Relaxed structures from a DFT study of Zr on Al's site in Al2O3 (R-3c)

They can include metastable forms and reference structures, such as a clean host or a free molecule. Learned potentials proposed many of the starting structures, and made any amorphous part.

A periodic cell (Al31O48Zr, net moment 1 μB), relaxed in HSE06:
80
Lattice="-4.7595 -8.2436 0 -9.5189 0 0 -4.7595 -2.7479 -8.6638" pbc="T T T"
Al -9.512 -8.194 -8.453
Al -7.192 -4.167 -8.474
Al -11.847 -4.137 -8.462
Al -14.281 -8.246 -8.43
O -13.401 -9.594 -7.576
O -8.459 -9.427 -7.642
O -11.162 -8.371 -7.58
O -15.881 -8.316 -7.578
O -13.54 -6.824 -7.578
O -8.774 -6.729 -7.601
O -10.951 -5.519 -7.604
O -6.201 -5.481 -7.584
O -13.405 -4.463 -7.633
O -8.814 -4.237 -7.601
O -11.173 -2.63 -7.59
O -6.653 -2.637 -7.638
Zr -4.817 -2.774 -6.898
Al -11.886 -6.869 -6.752
Al -9.527 -2.751 -6.751
Al -7.133 -6.859 -6.747
Al -16.618 -9.573 -6.266
Al -14.257 -5.557 -6.254
Al -9.517 -5.493 -6.27
Al -11.968 -9.581 -6.234
O -14.996 -9.728 -5.409
O -12.643 -8.113 -5.402
O -7.866 -8.12 -5.414
O -15.206 -6.886 -5.407
O -10.44 -6.861 -5.426
O -12.612 -5.616 -5.411
O -7.868 -5.607 -5.426
O -10.251 -4.008 -5.429
O -8.071 -2.752 -5.414
O -12.78 -2.706 -5.376
O -10.327 -9.67 -5.343
O -5.478 -4.12 -5.333
Al -14.284 -8.243 -4.561
Al -9.526 -8.223 -4.574
Al -11.892 -4.116 -4.577
Al -7.145 -4.137 -4.569
Al -11.901 -6.86 -4.094
Al -7.141 -6.873 -4.097
Al -9.516 -2.749 -4.099
Al -4.769 -2.742 -4.092
O -8.796 -6.975 -3.264
O -11.163 -5.373 -3.264
O -8.597 -4.131 -3.268
O -3.826 -4.108 -3.259
O -6.41 -2.872 -3.257
O -8.793 -1.258 -3.252
O -4.041 -1.255 -3.261
O -10.989 -8.223 -3.231
O -6.214 -8.243 -3.246
O -13.554 -6.98 -3.246
O -6.418 -5.406 -3.225
O -11.154 -2.849 -3.239
Al -9.519 -5.494 -2.42
Al -4.745 -5.489 -2.425
Al -7.143 -1.384 -2.427
Al -2.39 -1.362 -2.432
Al -14.274 -8.244 -1.921
Al -9.533 -8.241 -1.947
Al -11.888 -4.112 -1.948
Al -7.134 -4.136 -1.946
O -12.626 -8.36 -1.077
O -7.889 -8.361 -1.13
O -10.245 -6.753 -1.097
O -12.812 -5.474 -1.133
O -8.067 -5.498 -1.098
O -10.241 -4.235 -1.099
O -5.482 -4.238 -1.097
O -7.851 -2.659 -1.139
O -3.113 -2.636 -1.101
O -10.429 -1.365 -1.051
O -5.677 -1.381 -1.1
O -5.482 -6.776 -1.048
Al -7.183 -6.868 -0.266
Al -11.884 -6.839 -0.266
Al -9.481 -2.784 -0.26
Al -4.764 -2.753 -0.252

A periodic cell (Al31O48Zr, charge -1, net moment 2 μB), relaxed in HSE06:
80
Lattice="-4.7595 -8.2436 0 -9.5189 0 0 -4.7595 -2.7479 -8.6638" pbc="T T T"
Al -14.28 -8.246 -8.421
Al -9.519 -8.206 -8.43
Al -7.165 -4.157 -8.446
Al -11.867 -4.136 -8.437
O -13.409 -4.522 -7.66
O -13.427 -9.585 -7.569
O -8.424 -9.386 -7.643
O -11.175 -8.355 -7.58
O -15.867 -8.313 -7.566
O -13.542 -6.845 -7.569
O -8.775 -6.732 -7.588
O -10.951 -5.522 -7.594
O -6.212 -5.503 -7.585
O -8.818 -4.245 -7.594
O -11.163 -2.634 -7.582
O -6.729 -2.632 -7.645
Zr -4.786 -2.742 -6.886
Al -11.9 -6.873 -6.745
Al -7.126 -6.869 -6.741
Al -9.516 -2.747 -6.746
Al -16.629 -9.592 -6.252
Al -14.256 -5.512 -6.268
Al -9.515 -5.496 -6.266
Al -11.921 -9.61 -6.25
O -14.995 -9.728 -5.398
O -12.634 -8.124 -5.398
O -7.861 -8.119 -5.402
O -15.197 -6.873 -5.402
O -10.438 -6.86 -5.416
O -12.612 -5.619 -5.402
O -7.865 -5.607 -5.416
O -10.241 -4.014 -5.418
O -8.072 -2.753 -5.402
O -10.349 -9.647 -5.285
O -5.486 -4.111 -5.307
O -12.729 -2.712 -5.319
Al -14.276 -8.241 -4.566
Al -9.523 -8.222 -4.562
Al -11.883 -4.123 -4.566
Al -7.139 -4.131 -4.562
Al -11.901 -6.867 -4.093
Al -7.134 -6.872 -4.094
Al -9.511 -2.747 -4.094
Al -4.758 -2.736 -4.107
O -8.795 -6.971 -3.262
O -11.159 -5.378 -3.26
O -8.594 -4.136 -3.263
O -10.991 -8.214 -3.206
O -6.21 -8.243 -3.246
O -13.551 -6.981 -3.239
O -6.415 -5.412 -3.211
O -3.823 -4.11 -3.244
O -11.14 -2.856 -3.218
O -6.403 -2.877 -3.243
O -8.788 -1.257 -3.247
O -4.039 -1.254 -3.245
Al -9.516 -5.496 -2.412
Al -4.738 -5.49 -2.412
Al -7.139 -1.39 -2.415
Al -2.387 -1.363 -2.417
Al -14.274 -8.249 -1.91
Al -9.536 -8.244 -1.939
Al -11.888 -4.109 -1.941
Al -7.127 -4.141 -1.939
O -7.85 -2.668 -1.151
O -12.626 -8.361 -1.069
O -7.897 -8.357 -1.144
O -10.246 -6.752 -1.093
O -12.805 -5.474 -1.133
O -8.064 -5.505 -1.097
O -10.239 -4.24 -1.096
O -5.479 -4.242 -1.083
O -3.113 -2.637 -1.089
O -10.44 -1.377 -1.074
O -5.681 -1.383 -1.087
O -5.48 -6.782 -1.038
Al -11.881 -6.837 -0.252
Al -9.483 -2.783 -0.258
Al -7.19 -6.883 -0.248
Al -4.76 -2.75 -0.239

A periodic cell (Al31O48Zr, charge -2, net moment 1 μB), relaxed in HSE06:
80
Lattice="-4.7595 -8.2436 0 -9.5189 0 0 -4.7595 -2.7479 -8.6638" pbc="T T T"
Al -9.531 -8.159 -8.464
Al -7.215 -4.166 -8.488
Al -14.279 -8.265 -8.443
Al -11.928 -4.093 -8.427
O -6.694 -2.63 -7.652
O -13.409 -9.597 -7.595
O -8.455 -9.312 -7.59
O -11.167 -8.362 -7.59
O -15.869 -8.304 -7.589
O -13.55 -6.89 -7.576
O -8.788 -6.7 -7.612
O -10.972 -5.503 -7.611
O -6.233 -5.494 -7.588
O -8.834 -4.226 -7.615
O -11.148 -2.6 -7.597
O -13.416 -4.63 -7.494
Zr -4.714 -2.804 -6.979
Al -11.9 -6.881 -6.749
Al -7.145 -6.862 -6.748
Al -9.515 -2.737 -6.746
Al -9.524 -5.489 -6.294
Al -16.601 -9.567 -6.248
Al -11.938 -9.61 -6.248
Al -14.256 -5.6 -6.183
O -10.425 -6.862 -5.451
O -14.977 -9.729 -5.417
O -10.3 -9.69 -5.383
O -12.626 -8.132 -5.414
O -7.882 -8.102 -5.439
O -15.219 -6.904 -5.409
O -12.576 -5.627 -5.408
O -7.879 -5.603 -5.438
O -10.24 -4.017 -5.436
O -8.058 -2.783 -5.445
O -12.713 -2.704 -5.368
O -5.483 -4.127 -5.347
Al -9.526 -8.234 -4.598
Al -11.874 -4.121 -4.575
Al -7.137 -4.143 -4.579
Al -14.272 -8.251 -4.391
Al -11.9 -6.865 -4.111
Al -7.143 -6.883 -4.107
Al -9.504 -2.743 -4.11
Al -4.756 -2.748 -4.15
O -6.287 -8.25 -3.332
O -10.946 -8.227 -3.293
O -8.8 -6.964 -3.275
O -13.522 -6.909 -3.347
O -11.151 -5.377 -3.268
O -8.596 -4.13 -3.267
O -3.832 -4.113 -3.274
O -11.155 -2.876 -3.257
O -6.407 -2.862 -3.269
O -8.748 -1.324 -3.322
O -4.035 -1.263 -3.284
O -6.433 -5.389 -3.25
Al -4.749 -5.551 -2.469
Al -7.17 -1.343 -2.472
Al -2.349 -1.336 -2.479
Al -9.518 -5.492 -2.424
Al -9.537 -8.252 -1.971
Al -11.913 -4.098 -1.958
Al -7.135 -4.103 -1.955
O -7.899 -8.354 -1.152
O -12.446 -8.257 -1.244
O -10.227 -6.744 -1.105
O -5.548 -6.675 -1.113
O -12.823 -5.464 -1.134
O -8.067 -5.479 -1.109
O -10.258 -4.247 -1.101
O -5.502 -4.208 -1.103
O -7.886 -2.618 -1.112
O -3.16 -2.644 -1.112
O -10.526 -1.501 -1.13
O -5.685 -1.376 -1.118
Al -14.222 -8.281 -0.961
Al -7.205 -6.865 -0.261
Al -4.799 -2.725 -0.272
Al -11.87 -6.803 -0.242
Al -9.513 -2.826 -0.206

A periodic cell (Al31O48Zr, charge -3, net moment 2 μB), relaxed in HSE06:
80
Lattice="-4.7595 -8.2436 0 -9.5189 0 0 -4.7595 -2.7479 -8.6638" pbc="T T T"
Al -9.533 -8.17 -8.462
Al -7.167 -4.144 -8.461
Al -14.284 -8.249 -8.448
Al -11.972 -4.08 -8.389
O -13.428 -9.584 -7.599
O -8.431 -9.301 -7.634
O -15.866 -8.306 -7.598
O -11.17 -8.342 -7.594
O -13.551 -6.919 -7.558
O -8.788 -6.704 -7.612
O -10.955 -5.5 -7.609
O -6.24 -5.525 -7.589
O -8.82 -4.226 -7.611
O -11.129 -2.595 -7.606
O -6.73 -2.592 -7.644
O -13.344 -4.719 -7.394
Zr -4.692 -2.846 -7.017
Al -7.148 -6.884 -6.757
Al -9.507 -2.73 -6.753
Al -11.909 -6.869 -6.747
Al -16.634 -9.596 -6.269
Al -11.923 -9.614 -6.264
Al -9.522 -5.493 -6.299
Al -14.262 -5.605 -6.15
O -7.894 -8.115 -5.452
O -10.419 -6.869 -5.454
O -14.991 -9.734 -5.421
O -10.299 -9.71 -5.386
O -12.622 -8.148 -5.409
O -15.232 -6.914 -5.409
O -12.567 -5.653 -5.365
O -7.882 -5.608 -5.433
O -10.238 -4.025 -5.435
O -8.064 -2.782 -5.443
O -5.503 -4.138 -5.325
O -12.704 -2.727 -5.343
Al -9.53 -8.249 -4.609
Al -11.873 -4.134 -4.564
Al -7.146 -4.141 -4.572
Al -14.28 -8.258 -4.397
Al -4.755 -2.76 -4.164
Al -11.903 -6.876 -4.101
Al -7.15 -6.883 -4.112
Al -9.512 -2.741 -4.118
O -6.303 -8.255 -3.352
O -13.544 -6.902 -3.371
O -10.932 -8.234 -3.311
O -8.801 -6.961 -3.28
O -11.145 -5.382 -3.257
O -8.598 -4.125 -3.268
O -3.836 -4.115 -3.266
O -11.156 -2.885 -3.261
O -6.411 -2.857 -3.26
O -8.751 -1.327 -3.327
O -4.04 -1.267 -3.286
O -6.44 -5.393 -3.239
Al -4.747 -5.556 -2.46
Al -7.173 -1.326 -2.463
Al -2.362 -1.332 -2.481
Al -9.514 -5.484 -2.418
Al -9.538 -8.245 -1.973
Al -11.904 -4.081 -1.948
Al -7.133 -4.091 -1.947
O -12.439 -8.159 -1.353
O -7.906 -8.338 -1.157
O -10.56 -1.495 -1.186
O -10.219 -6.73 -1.115
O -5.528 -6.695 -1.105
O -8.06 -5.472 -1.114
O -12.82 -5.442 -1.147
O -10.244 -4.223 -1.094
O -5.504 -4.205 -1.099
O -7.886 -2.603 -1.102
O -3.166 -2.635 -1.107
O -5.697 -1.358 -1.112
Al -14.186 -8.326 -0.947
Al -7.203 -6.859 -0.258
Al -11.869 -6.796 -0.267
Al -4.796 -2.711 -0.267
Al -9.511 -2.758 -0.162

A periodic cell (Al31O48Zr, charge -1), relaxed in HSE06:
80
Lattice="-4.7595 -8.2436 0 -9.5189 0 0 -4.7595 -2.7479 -8.6638" pbc="T T T"
Al -9.528 -8.158 -8.48
Al -11.82 -4.156 -8.48
Al -7.208 -4.173 -8.481
Al -14.278 -8.244 -8.438
O -13.417 -9.59 -7.584
O -8.46 -9.363 -7.589
O -11.166 -8.373 -7.584
O -15.873 -8.314 -7.584
O -13.544 -6.826 -7.584
O -8.772 -6.72 -7.614
O -10.954 -5.53 -7.614
O -6.201 -5.483 -7.586
O -13.395 -4.48 -7.588
O -8.83 -4.234 -7.613
O -11.188 -2.628 -7.586
O -6.697 -2.644 -7.591
Zr -4.76 -2.749 -6.985
Al -11.891 -6.881 -6.74
Al -7.132 -6.857 -6.74
Al -9.533 -2.748 -6.74
Al -9.519 -5.496 -6.287
Al -16.593 -9.556 -6.222
Al -11.985 -9.592 -6.221
Al -14.257 -5.584 -6.221
O -14.98 -9.729 -5.411
O -10.324 -9.685 -5.39
O -12.643 -8.111 -5.41
O -7.887 -8.104 -5.435
O -15.212 -6.895 -5.41
O -10.433 -6.864 -5.442
O -12.592 -5.608 -5.434
O -7.876 -5.605 -5.442
O -5.49 -4.103 -5.392
O -10.247 -4.02 -5.443
O -8.077 -2.779 -5.435
O -12.742 -2.704 -5.393
Al -9.533 -8.231 -4.587
Al -11.881 -4.115 -4.587
Al -7.142 -4.141 -4.587
Al -14.278 -8.244 -4.386
Al -11.906 -6.859 -4.103
Al -7.144 -6.882 -4.103
Al -9.505 -2.746 -4.103
Al -4.759 -2.747 -4.148
O -10.967 -8.228 -3.265
O -6.283 -8.244 -3.312
O -8.802 -6.972 -3.269
O -13.517 -6.922 -3.313
O -11.156 -5.376 -3.269
O -6.429 -5.383 -3.264
O -8.597 -4.137 -3.27
O -3.834 -4.114 -3.284
O -11.16 -2.875 -3.264
O -6.405 -2.865 -3.283
O -8.757 -1.319 -3.312
O -4.038 -1.262 -3.283
Al -4.751 -5.538 -2.478
Al -7.179 -1.361 -2.479
Al -2.347 -1.345 -2.479
Al -9.519 -5.496 -2.426
Al -9.524 -8.255 -1.966
Al -11.906 -4.112 -1.966
Al -7.127 -4.12 -1.966
O -7.88 -8.361 -1.128
O -12.487 -8.34 -1.123
O -10.228 -6.758 -1.099
O -5.571 -6.649 -1.121
O -12.818 -5.484 -1.128
O -8.072 -5.48 -1.099
O -10.255 -4.252 -1.099
O -5.484 -4.208 -1.114
O -7.86 -2.646 -1.128
O -3.133 -2.649 -1.113
O -10.497 -1.502 -1.12
O -5.66 -1.391 -1.113
Al -14.276 -8.245 -1.015
Al -4.759 -2.749 -0.275
Al -7.216 -6.856 -0.243
Al -11.849 -6.81 -0.242
Al -9.492 -2.822 -0.242

A periodic cell (Al31O48Zr, charge -3), relaxed in HSE06:
80
Lattice="-4.7595 -8.2436 0 -9.5189 0 0 -4.7595 -2.7479 -8.6638" pbc="T T T"
Al -9.528 -8.143 -8.478
Al -7.211 -4.177 -8.483
Al -14.283 -8.305 -8.444
Al -12.043 -4.016 -8.205
O -6.657 -2.641 -7.671
O -13.354 -9.599 -7.595
O -8.465 -9.296 -7.606
O -11.147 -8.36 -7.594
O -15.878 -8.297 -7.601
O -13.545 -6.961 -7.576
O -8.826 -6.687 -7.609
O -11.006 -5.471 -7.583
O -6.313 -5.541 -7.61
O -8.832 -4.226 -7.611
O -10.986 -2.508 -7.606
O -13.579 -4.762 -7.423
Zr -4.62 -2.848 -7.019
Al -7.18 -6.883 -6.763
Al -11.914 -6.893 -6.749
Al -9.449 -2.722 -6.734
Al -16.563 -9.586 -6.283
Al -11.887 -9.623 -6.268
Al -9.53 -5.485 -6.289
Al -14.29 -5.64 -6.1
O -7.885 -8.119 -5.453
O -10.419 -6.867 -5.456
O -14.952 -9.722 -5.401
O -10.262 -9.721 -5.403
O -12.604 -8.151 -5.416
O -15.255 -6.936 -5.412
O -12.563 -5.63 -5.41
O -7.887 -5.606 -5.427
O -10.225 -4.012 -5.421
O -8.032 -2.784 -5.448
O -5.49 -4.124 -5.327
O -12.669 -2.705 -5.348
Al -9.518 -8.248 -4.612
Al -11.863 -4.128 -4.563
Al -7.137 -4.142 -4.56
Al -14.27 -8.265 -4.385
Al -11.898 -6.88 -4.107
Al -7.148 -6.892 -4.11
Al -9.501 -2.739 -4.103
Al -4.753 -2.746 -4.148
O -13.567 -6.85 -3.452
O -6.292 -8.256 -3.334
O -10.914 -8.243 -3.336
O -8.794 -6.964 -3.284
O -11.153 -5.384 -3.268
O -8.6 -4.129 -3.267
O -3.833 -4.109 -3.272
O -6.411 -2.852 -3.255
O -8.739 -1.33 -3.326
O -4.023 -1.267 -3.285
O -6.439 -5.39 -3.245
O -11.147 -2.878 -3.242
Al -4.753 -5.559 -2.467
Al -2.344 -1.332 -2.464
Al -9.517 -5.496 -2.421
Al -7.181 -1.308 -2.413
Al -9.538 -8.252 -1.984
Al -11.924 -4.088 -1.949
Al -7.15 -4.078 -1.94
O -12.493 -8.031 -1.512
O -7.9 -8.35 -1.158
O -10.214 -6.739 -1.121
O -5.52 -6.694 -1.107
O -8.057 -5.488 -1.121
O -12.837 -5.431 -1.131
O -10.265 -4.259 -1.11
O -5.523 -4.189 -1.093
O -7.919 -2.611 -1.094
O -3.188 -2.63 -1.119
O -10.528 -1.498 -1.114
O -5.718 -1.332 -1.127
Al -14.142 -8.317 -0.919
Al -7.18 -6.873 -0.271
Al -11.886 -6.848 -0.271
Al -4.848 -2.68 -0.273
Al -9.539 -2.861 -0.187

A periodic cell (Al31O48Zr, charge +1), relaxed in DD-RSH-CAM:
80
Lattice="-4.7595 -8.2436 0 -9.5189 0 0 -4.7595 -2.7479 -8.6638" pbc="T T T"
Al -9.53 -8.176 -8.469
Al -7.19 -4.169 -8.47
Al -11.829 -4.146 -8.47
Al -14.276 -8.245 -8.421
O -13.385 -9.606 -7.572
O -8.515 -9.462 -7.617
O -11.166 -8.378 -7.574
O -15.9 -8.334 -7.572
O -13.543 -6.792 -7.572
O -8.783 -6.737 -7.594
O -10.958 -5.512 -7.594
O -6.195 -5.484 -7.574
O -13.449 -4.382 -7.617
O -8.808 -4.24 -7.593
O -11.188 -2.626 -7.574
O -6.585 -2.645 -7.618
Zr -4.757 -2.75 -6.882
Al -11.881 -6.871 -6.74
Al -7.144 -6.858 -6.74
Al -9.524 -2.762 -6.74
Al -9.517 -5.497 -6.26
Al -16.576 -9.562 -6.232
Al -11.986 -9.578 -6.232
Al -14.266 -5.596 -6.232
O -14.979 -9.73 -5.398
O -10.305 -9.714 -5.373
O -12.641 -8.113 -5.398
O -7.865 -8.127 -5.41
O -15.21 -6.895 -5.398
O -10.442 -6.872 -5.419
O -12.618 -5.615 -5.409
O -7.863 -5.613 -5.42
O -5.472 -4.073 -5.375
O -10.245 -4.009 -5.42
O -8.067 -2.753 -5.409
O -12.774 -2.707 -5.373
Al -9.522 -8.227 -4.562
Al -11.878 -4.128 -4.562
Al -7.149 -4.137 -4.562
Al -14.276 -8.245 -4.545
Al -11.897 -6.866 -4.085
Al -7.141 -6.874 -4.085
Al -9.512 -2.751 -4.085
Al -4.757 -2.748 -4.041
O -8.794 -6.982 -3.253
O -11.165 -5.378 -3.253
O -8.59 -4.128 -3.254
O -3.823 -4.117 -3.253
O -6.409 -2.874 -3.252
O -4.039 -1.254 -3.253
O -10.982 -8.238 -3.235
O -6.21 -8.247 -3.239
O -13.551 -6.984 -3.239
O -6.411 -5.395 -3.236
O -11.157 -2.856 -3.235
O -8.788 -1.257 -3.239
Al -9.517 -5.497 -2.413
Al -4.746 -5.495 -2.422
Al -7.141 -1.385 -2.422
Al -2.384 -1.366 -2.422
Al -14.276 -8.245 -1.926
Al -9.526 -8.24 -1.936
Al -11.887 -4.118 -1.936
Al -7.137 -4.133 -1.936
O -7.881 -8.366 -1.109
O -10.241 -6.755 -1.087
O -12.818 -5.48 -1.109
O -8.067 -5.496 -1.087
O -10.242 -4.244 -1.087
O -5.482 -4.235 -1.093
O -7.852 -2.648 -1.11
O -3.109 -2.636 -1.093
O -5.68 -1.38 -1.093
O -12.637 -8.354 -1.048
O -5.484 -6.774 -1.047
O -10.428 -1.366 -1.046
Al -7.18 -6.866 -0.265
Al -11.871 -6.837 -0.265
Al -9.499 -2.789 -0.265
Al -4.757 -2.75 -0.244

A periodic cell (Al31O48Zr, net moment 1 μB), relaxed in DD-RSH-CAM:
80
Lattice="-4.7595 -8.2436 0 -9.5189 0 0 -4.7595 -2.7479 -8.6638" pbc="T T T"
Al -9.509 -8.194 -8.455
Al -7.193 -4.164 -8.476
Al -11.848 -4.14 -8.463
Al -14.28 -8.245 -8.427
O -8.455 -9.428 -7.65
O -13.399 -9.595 -7.576
O -11.163 -8.372 -7.58
O -15.88 -8.316 -7.578
O -13.541 -6.822 -7.578
O -8.775 -6.728 -7.601
O -10.949 -5.519 -7.604
O -6.2 -5.481 -7.584
O -13.409 -4.463 -7.641
O -8.814 -4.238 -7.601
O -11.174 -2.629 -7.59
O -6.648 -2.633 -7.646
Zr -4.815 -2.774 -6.888
Al -11.886 -6.87 -6.751
Al -9.528 -2.751 -6.751
Al -7.133 -6.858 -6.747
Al -16.616 -9.571 -6.268
Al -14.257 -5.559 -6.256
Al -9.517 -5.493 -6.272
Al -11.97 -9.58 -6.235
O -14.996 -9.729 -5.41
O -12.643 -8.113 -5.402
O -7.865 -8.118 -5.414
O -15.207 -6.886 -5.407
O -10.443 -6.862 -5.426
O -12.612 -5.618 -5.412
O -7.867 -5.609 -5.425
O -10.25 -4.007 -5.429
O -8.073 -2.751 -5.414
O -12.781 -2.707 -5.372
O -10.326 -9.67 -5.339
O -5.48 -4.118 -5.331
Al -14.284 -8.243 -4.561
Al -9.527 -8.223 -4.572
Al -11.891 -4.117 -4.576
Al -7.145 -4.138 -4.567
Al -11.902 -6.861 -4.095
Al -7.142 -6.872 -4.098
Al -9.516 -2.749 -4.1
Al -4.769 -2.742 -4.085
O -8.798 -6.976 -3.264
O -11.164 -5.371 -3.264
O -8.595 -4.132 -3.268
O -3.823 -4.108 -3.258
O -6.412 -2.875 -3.256
O -8.794 -1.256 -3.254
O -4.043 -1.252 -3.259
O -10.988 -8.224 -3.23
O -6.213 -8.244 -3.248
O -13.555 -6.981 -3.247
O -6.419 -5.403 -3.225
O -11.155 -2.85 -3.239
Al -9.519 -5.494 -2.418
Al -4.743 -5.489 -2.424
Al -7.145 -1.386 -2.425
Al -2.391 -1.361 -2.432
Al -14.274 -8.244 -1.925
Al -9.535 -8.24 -1.947
Al -11.886 -4.111 -1.948
Al -7.133 -4.138 -1.946
O -12.628 -8.363 -1.076
O -7.89 -8.363 -1.131
O -10.245 -6.75 -1.096
O -5.48 -6.775 -1.05
O -12.812 -5.472 -1.135
O -8.069 -5.5 -1.098
O -10.238 -4.236 -1.099
O -5.479 -4.241 -1.096
O -7.849 -2.661 -1.141
O -3.112 -2.632 -1.099
O -10.431 -1.364 -1.053
O -5.681 -1.382 -1.098
Al -7.183 -6.869 -0.266
Al -11.884 -6.839 -0.266
Al -9.48 -2.784 -0.26
Al -4.763 -2.753 -0.25

A periodic cell (Al31O48Zr, charge -1, net moment 2 μB), relaxed in DD-RSH-CAM:
80
Lattice="-4.7595 -8.2436 0 -9.5189 0 0 -4.7595 -2.7479 -8.6638" pbc="T T T"
Al -14.278 -8.245 -8.416
Al -9.517 -8.209 -8.431
Al -7.171 -4.152 -8.443
Al -11.866 -4.141 -8.438
O -8.412 -9.375 -7.656
O -13.414 -4.523 -7.674
O -6.727 -2.627 -7.657
O -13.427 -9.586 -7.569
O -11.177 -8.355 -7.579
O -15.862 -8.31 -7.565
O -13.543 -6.843 -7.568
O -8.777 -6.73 -7.588
O -10.95 -5.523 -7.593
O -6.211 -5.5 -7.584
O -8.823 -4.247 -7.592
O -11.165 -2.633 -7.582
Zr -4.769 -2.747 -6.889
Al -11.901 -6.876 -6.745
Al -7.125 -6.867 -6.741
Al -9.518 -2.746 -6.746
Al -16.632 -9.591 -6.255
Al -11.919 -9.613 -6.252
Al -14.256 -5.509 -6.267
Al -9.517 -5.497 -6.266
O -14.997 -9.73 -5.399
O -12.631 -8.126 -5.397
O -7.859 -8.116 -5.403
O -15.199 -6.872 -5.401
O -10.44 -6.864 -5.415
O -12.611 -5.62 -5.405
O -7.865 -5.61 -5.415
O -10.241 -4.012 -5.417
O -8.076 -2.752 -5.402
O -10.335 -9.659 -5.29
O -5.494 -4.106 -5.3
O -12.729 -2.709 -5.306
Al -14.276 -8.241 -4.57
Al -9.524 -8.227 -4.562
Al -11.884 -4.12 -4.564
Al -7.142 -4.133 -4.56
Al -11.9 -6.867 -4.095
Al -7.136 -6.872 -4.095
Al -9.512 -2.747 -4.096
Al -4.758 -2.741 -4.094
O -8.799 -6.975 -3.264
O -11.159 -5.375 -3.261
O -8.593 -4.136 -3.263
O -10.991 -8.219 -3.206
O -6.208 -8.244 -3.248
O -13.552 -6.982 -3.243
O -6.415 -5.411 -3.209
O -3.818 -4.112 -3.24
O -11.14 -2.855 -3.214
O -6.406 -2.88 -3.24
O -8.789 -1.254 -3.248
O -4.042 -1.253 -3.241
Al -9.516 -5.497 -2.41
Al -4.735 -5.49 -2.411
Al -7.143 -1.394 -2.412
Al -2.389 -1.36 -2.414
Al -14.275 -8.246 -1.922
Al -9.539 -8.245 -1.94
Al -11.886 -4.107 -1.941
Al -7.127 -4.144 -1.94
O -7.848 -2.671 -1.153
O -12.634 -8.364 -1.064
O -7.901 -8.359 -1.146
O -10.247 -6.75 -1.093
O -12.804 -5.47 -1.139
O -8.066 -5.507 -1.097
O -10.235 -4.241 -1.095
O -5.476 -4.246 -1.082
O -3.11 -2.632 -1.084
O -10.439 -1.366 -1.067
O -5.686 -1.384 -1.086
O -5.475 -6.784 -1.043
Al -11.88 -6.831 -0.252
Al -9.482 -2.786 -0.259
Al -7.189 -6.885 -0.247
Al -4.76 -2.751 -0.235

A periodic cell (Al31O48Zr, charge -2, net moment 1 μB), relaxed in DD-RSH-CAM:
80
Lattice="-4.7595 -8.2436 0 -9.5189 0 0 -4.7595 -2.7479 -8.6638" pbc="T T T"
Al -9.524 -8.167 -8.458
Al -7.214 -4.161 -8.485
Al -14.281 -8.256 -8.442
Al -11.875 -4.132 -8.445
O -13.425 -9.586 -7.596
O -8.429 -9.314 -7.603
O -11.169 -8.362 -7.588
O -15.862 -8.303 -7.594
O -13.546 -6.867 -7.589
O -8.778 -6.703 -7.61
O -10.956 -5.52 -7.611
O -6.215 -5.485 -7.596
O -13.394 -4.588 -7.559
O -8.837 -4.232 -7.617
O -11.161 -2.616 -7.597
O -6.74 -2.621 -7.643
Zr -4.75 -2.782 -6.944
Al -11.898 -6.886 -6.749
Al -7.13 -6.859 -6.748
Al -9.524 -2.738 -6.749
Al -9.519 -5.493 -6.294
Al -16.61 -9.566 -6.249
Al -11.954 -9.607 -6.239
Al -14.243 -5.575 -6.212
O -14.983 -9.737 -5.429
O -10.32 -9.668 -5.355
O -12.626 -8.118 -5.426
O -7.883 -8.096 -5.442
O -15.214 -6.889 -5.426
O -10.428 -6.86 -5.444
O -12.577 -5.616 -5.425
O -7.876 -5.604 -5.44
O -10.24 -4.017 -5.44
O -8.065 -2.787 -5.447
O -12.718 -2.696 -5.354
O -5.486 -4.14 -5.331
Al -9.529 -8.227 -4.586
Al -11.874 -4.112 -4.576
Al -7.137 -4.146 -4.577
Al -14.273 -8.247 -4.395
Al -11.901 -6.856 -4.119
Al -7.145 -6.882 -4.121
Al -9.5 -2.747 -4.122
Al -4.758 -2.747 -4.129
O -6.291 -8.252 -3.36
O -13.518 -6.908 -3.36
O -8.739 -1.327 -3.359
O -10.965 -8.219 -3.263
O -8.807 -6.969 -3.28
O -11.151 -5.37 -3.274
O -8.594 -4.137 -3.275
O -3.827 -4.111 -3.266
O -11.151 -2.874 -3.257
O -6.405 -2.869 -3.264
O -4.041 -1.258 -3.273
O -6.433 -5.394 -3.248
Al -4.743 -5.56 -2.473
Al -7.194 -1.35 -2.47
Al -2.336 -1.327 -2.484
Al -9.519 -5.494 -2.426
Al -9.539 -8.258 -1.968
Al -11.911 -4.101 -1.962
Al -7.125 -4.117 -1.961
O -7.894 -8.356 -1.157
O -12.492 -8.329 -1.154
O -10.234 -6.749 -1.106
O -5.551 -6.665 -1.115
O -12.818 -5.478 -1.144
O -8.075 -5.485 -1.108
O -10.254 -4.249 -1.104
O -5.493 -4.214 -1.096
O -7.873 -2.641 -1.133
O -3.143 -2.645 -1.103
O -10.512 -1.484 -1.127
O -5.678 -1.385 -1.107
Al -14.262 -8.255 -0.888
Al -7.216 -6.863 -0.251
Al -4.778 -2.74 -0.27
Al -11.863 -6.807 -0.235
Al -9.499 -2.828 -0.22
